Al3GaGeO8 (Cm)

This crystal was built from Ga4GeO8 (C2/m) by replacing 75% of the Ga by Al in an ordered pattern.

Structure relaxed by r2SCAN in a DFT program. Also run on that structure: the hybrid HSE06. Relaxed separately: PBEsol.

Computing times, on virtual CPUs of a shared AMD EPYC server
Method | k-points | One run
r2SCAN | 8×8×8 | 2.7 min on 1 CPU
PBEsol | 8×8×8 | 2 min on 1 CPU
HSE06 | 5×5×5 | 70 s on 2 CPUs
DD-r2SCANH | 5×5×5 | 1.8 min on 2 CPUs
One run is the wall time to compute the 13-atom cell from scratch, at fixed geometry with those k-points, plus any analysis of its bands, orbitals and charges, which differs between methods. One run of DD-r2SCANH leaves out the run for its permittivity.

data_Al3GaGeO8
_symmetry_space_group_name_H-M 'Cm'
_symmetry_Int_Tables_number 8
_cell_length_a 11.892
_cell_length_b 2.938
_cell_length_c 9.207
_cell_angle_alpha 90
_cell_angle_beta 124.67
_cell_angle_gamma 90
loop_
_atom_site_label
_atom_site_fract_x
_atom_site_fract_y
_atom_site_fract_z
O1 0.8974 0 0.307
O2 0.1066 0 0.6917
O3 0.8321 0 0.7808
O4 0.1626 0 0.2138
O5 0.6434 0 0.4647
O6 0.3575 0 0.5466
O7 0.5569 0 0.9193
O8 0.4414 0 0.078
Ga1 0.7621 0 0.3631
Al1 0.2385 0 0.6375
Al2 0.5385 0 0.7153
Al3 0.4658 0 0.2858
Ge1 0.9971 0 0.9964

At 0 K, r2SCAN finds no imaginary vibration at the zone centre. Its r2SCAN energy of mixing from Ga4GeO8 and Al4GeO8 in the C2/m structure is +8 meV/atom.

Property | Method and value
Band gap (eV) | r2SCAN gives 4.35, HSE06 gives 5.51, PBEsol gives 3.45
Formation energy (eV/atom) | r2SCAN gives −2.717, PBEsol gives −2.538
Volume per atom (Å³) | r2SCAN gives 10.18, PBEsol gives 10.26
Mean static permittivity | r2SCAN gives 8.8, PBEsol gives 9.4
Bulk modulus (GPa) | PBEsol gives 177

In r2SCAN the gap is nearly direct; the valence edge is mainly O p. The hybrid DD-r2SCANH in a DFT program disagrees on the band gap, giving 7.38 eV.